Relaxed structures: Be3ZnO4

One point defect at a time was put into strained Be3ZnO4: Be vacancy (site 2 of 2); Zn vacancy. The perfect cell has 40 atoms. Its lattice was held, and the atoms relaxed.

A neutral Be vacancy (site 2 of 2) in Be3ZnO4 (I-42m), under +0.5% of biaxial strain in the (001) plane, 40-atom cell, spin-polarized, relaxed in PBEsol (Quantum ESPRESSO):
{"group": "I-4", "cell": {"a": 9.048, "c": 7.797}, "sites": [["Be", "2a", 0, 0, 0], ["Be", "2d", 0, 0.5, 0.75], ["Be", "8g", 0.0994, 0.1922, 0.2461], ["Be", "8g", 0.0999, 0.7063, 0.5038], ["Be", "8g", 0.1023, 0.2014, 0.7524], ["O", "8g", 0.0365, 0.3138, 0.376], ["O", "8g", 0.0468, 0.867, 0.1326], ["O", "8g", 0.0506, 0.8341, 0.6446], ["O", "8g", 0.0693, 0.358, 0.8644], ["O", "8g", 0.2351, 0.7448, 0.3661], ["Zn", "2b", 0, 0, 0.5], ["Zn", "8g", 0.0959, 0.6912, 0.0077]]}

A neutral Zn vacancy in Be3ZnO4 (I-42m), under +0.5% of biaxial strain in the (001) plane, 40-atom cell, spin-polarized, relaxed in PBEsol (Quantum ESPRESSO):
{"group": "I-4", "cell": {"a": 9.048, "c": 7.797}, "sites": [["Be", "2a", 0, 0, 0], ["Be", "2c", 0, 0.5, 0.25], ["Be", "2d", 0, 0.5, 0.75], ["Be", "8g", 0.0983, 0.1972, 0.2541], ["Be", "8g", 0.0991, 0.7041, 0.4962], ["Be", "8g", 0.1005, 0.1956, 0.7451], ["O", "8g", 0.0327, 0.3447, 0.3632], ["O", "8g", 0.0435, 0.8674, 0.1375], ["O", "8g", 0.0564, 0.8286, 0.6383], ["O", "8g", 0.0696, 0.3556, 0.861], ["O", "8g", 0.2333, 0.7435, 0.3623], ["Zn", "8g", 0.099, 0.7003, 0.9995]]}
